Computed properties of Mg3GaN (Pm-3m)

The starting structure is that of Mn3GaN (Pm-3m), with Mn replaced by Mg.

How was it computed?
PBE: plane-wave DFT (VASP), gave the structure
PET-OMat-S: machine-learned potential, relaxed for itself

Computing times, on virtual CPUs of a shared server
Method | k-points | One run
PBE (VASP) | 8×8×8 | not given
SCAN (GPAW) | 8×8×8 | 3.2 min on 2 CPUs
HSE06 (VASP) | 5×5×5 | not given
PET-OMat-S | n/a | under 1 s on 1 CPU
One run is the wall time to compute the 5-atom cell from scratch, at fixed geometry with those k-points, plus any analysis of its bands, orbitals and charges, which differs between methods.

The density of states is a broadened average over interpolated bands, and can be 20% or more from the value at the Fermi level itself.

Where are the atoms?
{"space_group": "Pm-3m (No. 221)", "abc_angstrom": [4.296, 4.296, 4.296], "angles": [90, 90, 90], "sites": [["N", "1b", 0.5, 0.5, 0.5], ["Mg", "3c", 0, 0.5, 0.5], ["Ga", "1a", 0, 0, 0]]}

What does the calculation predict?
Property | PBE | PET-OMat-S
Formation energy (eV/atom) | −0.383 | −0.402
Volume per atom (Å³) | 15.86 | 15.87
Bulk modulus (GPa) | n/a | 73
Density of states at E_F (states/eV per atom) | 0.31 | n/a
Highest phonon at Γ (cm⁻¹) | 479 | 477

It has no band gap in PBE, and the states at the Fermi level are mainly Ga p and N p.

What is known of its stability?
At 0 K, PBE finds no imaginary vibration at the zone centre.